Relaxed structures: ZrSiO4

In ZrSiO4, one Si atom in 6 was replaced by Ga, Ge or Sb. All runs used one cell of 36 atoms, in which the atoms and the lattice relaxed.

ZrSiO4 (I41/amd), relaxed in SG4 (VASP):
{"group": "I4_1/amd", "origin": 2, "cell": {"a": 6.616, "c": 5.977}, "sites": [["O", "16h", 0, 0.0655, 0.6942], ["Si", "4a", 0, 0.25, 0.875], ["Zr", "4b", 0, 0.25, 0.375]]}

ZrSiO4 (I41/amd), relaxed in r2SCAN+rVV10 (our DFT code):
{"group": "I4_1/amd", "origin": 2, "cell": {"a": 6.607, "c": 5.985}, "sites": [["O", "16h", 0, 0.0656, 0.696], ["Si", "4a", 0, 0.25, 0.875], ["Zr", "4b", 0, 0.25, 0.375]]}

Ga substituting for Si in ZrSiO4 (I41/amd), 1 in 6, spin-polarized, relaxed in r2SCAN (our DFT code):
{"group": "I-4m2", "cell": {"a": 6.637, "c": 18.248}, "sites": [["Ga", "2c", 0, 0.5, 0.25], ["O", "8i", 0, 0.1824, 0.1074], ["O", "8i", 0, 0.1846, 0.7736], ["O", "8i", 0, 0.1849, 0.4428], ["O", "8i", 0, 0.3067, 0.3186], ["O", "8i", 0, 0.315, 0.9759], ["O", "8i", 0, 0.3172, 0.6422], ["Si", "2b", 0, 0, 0.5], ["Si", "4e", 0, 0, 0.1675], ["Si", "4f", 0, 0.5, 0.5829], ["Zr", "2a", 0, 0, 0], ["Zr", "2d", 0, 0.5, 0.75], ["Zr", "4e", 0, 0, 0.3375], ["Zr", "4f", 0, 0.5, 0.0831]]}

Ga substituting for Si in ZrSiO4 (I41/amd), 1 in 6, spin-polarized, relaxed in PBEsol (our DFT code):
{"group": "I-4m2", "cell": {"a": 6.629, "c": 18.208}, "sites": [["Ga", "2c", 0, 0.5, 0.25], ["O", "8i", 0, 0.1826, 0.1066], ["O", "8i", 0, 0.1849, 0.773], ["O", "8i", 0, 0.1853, 0.4422], ["O", "8i", 0, 0.3065, 0.3191], ["O", "8i", 0, 0.3147, 0.9765], ["O", "8i", 0, 0.317, 0.6429], ["Si", "2b", 0, 0, 0.5], ["Si", "4e", 0, 0, 0.1674], ["Si", "4f", 0, 0.5, 0.5829], ["Zr", "2a", 0, 0, 0], ["Zr", "2d", 0, 0.5, 0.75], ["Zr", "4e", 0, 0, 0.3372], ["Zr", "4f", 0, 0.5, 0.0833]]}

Ga substituting for Si in ZrSiO4 (I41/amd), 1 in 6, spin-polarized, relaxed in r2SCAN+rVV10 (our DFT code):
{"group": "I-4m2", "cell": {"a": 6.621, "c": 18.23}, "sites": [["Ga", "2c", 0, 0.5, 0.25], ["O", "8i", 0, 0.1827, 0.1074], ["O", "8i", 0, 0.1848, 0.7736], ["O", "8i", 0, 0.1853, 0.4428], ["O", "8i", 0, 0.3065, 0.3186], ["O", "8i", 0, 0.3147, 0.9759], ["O", "8i", 0, 0.3169, 0.6422], ["Si", "2b", 0, 0, 0.5], ["Si", "4e", 0, 0, 0.1675], ["Si", "4f", 0, 0.5, 0.5829], ["Zr", "2a", 0, 0, 0], ["Zr", "2d", 0, 0.5, 0.75], ["Zr", "4e", 0, 0, 0.3374], ["Zr", "4f", 0, 0.5, 0.0831]]}

Ga substituting for Si in ZrSiO4 (I41/amd), 1 in 6, spin-polarized, relaxed in HSE06 (our DFT code):
{"group": "I-4m2", "cell": {"a": 6.63, "c": 18.185}, "sites": [["Ga", "2c", 0, 0.5, 0.25], ["O", "8i", 0, 0.1819, 0.1075], ["O", "8i", 0, 0.1841, 0.7729], ["O", "8i", 0, 0.1844, 0.4424], ["O", "8i", 0, 0.3075, 0.3192], ["O", "8i", 0, 0.3153, 0.9763], ["O", "8i", 0, 0.3176, 0.6425], ["Si", "2b", 0, 0, 0.5], ["Si", "4e", 0, 0, 0.1681], ["Si", "4f", 0, 0.5, 0.5829], ["Zr", "2a", 0, 0, 0], ["Zr", "2d", 0, 0.5, 0.75], ["Zr", "4e", 0, 0, 0.3378], ["Zr", "4f", 0, 0.5, 0.0826]]}

Ge substituting for Si in ZrSiO4 (I41/amd), 1 in 6, relaxed in r2SCAN (our DFT code):
{"group": "I-4m2", "cell": {"a": 6.64, "c": 18.109}, "sites": [["Ge", "2c", 0, 0.5, 0.25], ["O", "8i", 0, 0.1834, 0.7737], ["O", "8i", 0, 0.1835, 0.1067], ["O", "8i", 0, 0.184, 0.4414], ["O", "8i", 0, 0.3105, 0.3153], ["O", "8i", 0, 0.3162, 0.9759], ["O", "8i", 0, 0.3165, 0.643], ["Si", "2b", 0, 0, 0.5], ["Si", "4e", 0, 0, 0.1665], ["Si", "4f", 0, 0.5, 0.5837], ["Zr", "2a", 0, 0, 0], ["Zr", "2d", 0, 0.5, 0.75], ["Zr", "4e", 0, 0, 0.3352], ["Zr", "4f", 0, 0.5, 0.0811]]}

Ge substituting for Si in ZrSiO4 (I41/amd), 1 in 6, relaxed in PBEsol (our DFT code):
{"group": "I-4m2", "cell": {"a": 6.633, "c": 18.072}, "sites": [["Ge", "2c", 0, 0.5, 0.25], ["O", "8i", 0, 0.1836, 0.773], ["O", "8i", 0, 0.1838, 0.106], ["O", "8i", 0, 0.1842, 0.4407], ["O", "8i", 0, 0.3106, 0.3161], ["O", "8i", 0, 0.3158, 0.9765], ["O", "8i", 0, 0.3162, 0.6437], ["Si", "2b", 0, 0, 0.5], ["Si", "4e", 0, 0, 0.1665], ["Si", "4f", 0, 0.5, 0.5838], ["Zr", "2a", 0, 0, 0], ["Zr", "2d", 0, 0.5, 0.75], ["Zr", "4e", 0, 0, 0.3351], ["Zr", "4f", 0, 0.5, 0.081]]}

Ge substituting for Si in ZrSiO4 (I41/amd), 1 in 6, relaxed in SG4 (VASP):
{"group": "I-4m2", "cell": {"a": 6.633, "c": 18.071}, "sites": [["Ge", "2c", 0, 0.5, 0.25], ["O", "8i", 0, 0.1838, 0.773], ["O", "8i", 0, 0.184, 0.106], ["O", "8i", 0, 0.1844, 0.4408], ["O", "8i", 0, 0.3106, 0.316], ["O", "8i", 0, 0.3157, 0.9764], ["O", "8i", 0, 0.3161, 0.6436], ["Si", "2b", 0, 0, 0.5], ["Si", "4e", 0, 0, 0.1665], ["Si", "4f", 0, 0.5, 0.5837], ["Zr", "2a", 0, 0, 0], ["Zr", "2d", 0, 0.5, 0.75], ["Zr", "4e", 0, 0, 0.3351], ["Zr", "4f", 0, 0.5, 0.0811]]}

Ge substituting for Si in ZrSiO4 (I41/amd), 1 in 6, relaxed in r2SCAN+rVV10 (our DFT code):
{"group": "I-4m2", "cell": {"a": 6.623, "c": 18.096}, "sites": [["Ge", "2c", 0, 0.5, 0.25], ["O", "8i", 0, 0.1837, 0.7736], ["O", "8i", 0, 0.1839, 0.1067], ["O", "8i", 0, 0.1843, 0.4414], ["O", "8i", 0, 0.3103, 0.3153], ["O", "8i", 0, 0.3158, 0.9759], ["O", "8i", 0, 0.3162, 0.643], ["Si", "2b", 0, 0, 0.5], ["Si", "4e", 0, 0, 0.1665], ["Si", "4f", 0, 0.5, 0.5837], ["Zr", "2a", 0, 0, 0], ["Zr", "2d", 0, 0.5, 0.75], ["Zr", "4e", 0, 0, 0.3352], ["Zr", "4f", 0, 0.5, 0.0811]]}

Ge substituting for Si in ZrSiO4 (I41/amd), 1 in 6, relaxed in HSE06 (our DFT code):
{"group": "I-4m2", "cell": {"a": 6.633, "c": 18.045}, "sites": [["Ge", "2c", 0, 0.5, 0.25], ["O", "8i", 0, 0.1831, 0.7734], ["O", "8i", 0, 0.1831, 0.1063], ["O", "8i", 0, 0.1836, 0.4411], ["O", "8i", 0, 0.3109, 0.3156], ["O", "8i", 0, 0.3166, 0.9762], ["O", "8i", 0, 0.3169, 0.6433], ["Si", "2b", 0, 0, 0.5], ["Si", "4e", 0, 0, 0.1665], ["Si", "4f", 0, 0.5, 0.5837], ["Zr", "2a", 0, 0, 0], ["Zr", "2d", 0, 0.5, 0.75], ["Zr", "4e", 0, 0, 0.3352], ["Zr", "4f", 0, 0.5, 0.0811]]}

Sb substituting for Si in ZrSiO4 (I41/amd), 1 in 6, spin-polarized, relaxed in r2SCAN (our DFT code):
{"group": "I-4m2", "cell": {"a": 6.665, "c": 18.498}, "sites": [["O", "8i", 0, 0.1823, 0.1058], ["O", "8i", 0, 0.1834, 0.7744], ["O", "8i", 0, 0.1841, 0.444], ["O", "8i", 0, 0.3032, 0.3257], ["O", "8i", 0, 0.3166, 0.9751], ["O", "8i", 0, 0.317, 0.6422], ["Sb", "2c", 0, 0.5, 0.25], ["Si", "2b", 0, 0, 0.5], ["Si", "4e", 0, 0, 0.166], ["Si", "4f", 0, 0.5, 0.5841], ["Zr", "2a", 0, 0, 0], ["Zr", "2d", 0, 0.5, 0.75], ["Zr", "4e", 0, 0, 0.3407], ["Zr", "4f", 0, 0.5, 0.0771]]}

Sb substituting for Si in ZrSiO4 (I41/amd), 1 in 6, spin-polarized, relaxed in PBEsol (our DFT code) (doubtful):
{"group": "I-4m2", "cell": {"a": 6.658, "c": 18.454}, "sites": [["O", "8i", 0, 0.1827, 0.1052], ["O", "8i", 0, 0.1837, 0.7737], ["O", "8i", 0, 0.1846, 0.4434], ["O", "8i", 0, 0.3024, 0.3259], ["O", "8i", 0, 0.3163, 0.9757], ["O", "8i", 0, 0.3167, 0.6429], ["Sb", "2c", 0, 0.5, 0.25], ["Si", "2b", 0, 0, 0.5], ["Si", "4e", 0, 0, 0.166], ["Si", "4f", 0, 0.5, 0.5842], ["Zr", "2a", 0, 0, 0], ["Zr", "2d", 0, 0.5, 0.75], ["Zr", "4e", 0, 0, 0.3408], ["Zr", "4f", 0, 0.5, 0.0771]]}

Sb substituting for Si in ZrSiO4 (I41/amd), 1 in 6, spin-polarized, relaxed in r2SCAN+rVV10 (our DFT code):
{"group": "I-4m2", "cell": {"a": 6.648, "c": 18.481}, "sites": [["O", "8i", 0, 0.1827, 0.1059], ["O", "8i", 0, 0.1836, 0.7743], ["O", "8i", 0, 0.1845, 0.444], ["O", "8i", 0, 0.3032, 0.3257], ["O", "8i", 0, 0.3162, 0.975], ["O", "8i", 0, 0.3167, 0.6423], ["Sb", "2c", 0, 0.5, 0.25], ["Si", "2b", 0, 0, 0.5], ["Si", "4e", 0, 0, 0.166], ["Si", "4f", 0, 0.5, 0.5841], ["Zr", "2a", 0, 0, 0], ["Zr", "2d", 0, 0.5, 0.75], ["Zr", "4e", 0, 0, 0.3406], ["Zr", "4f", 0, 0.5, 0.0771]]}
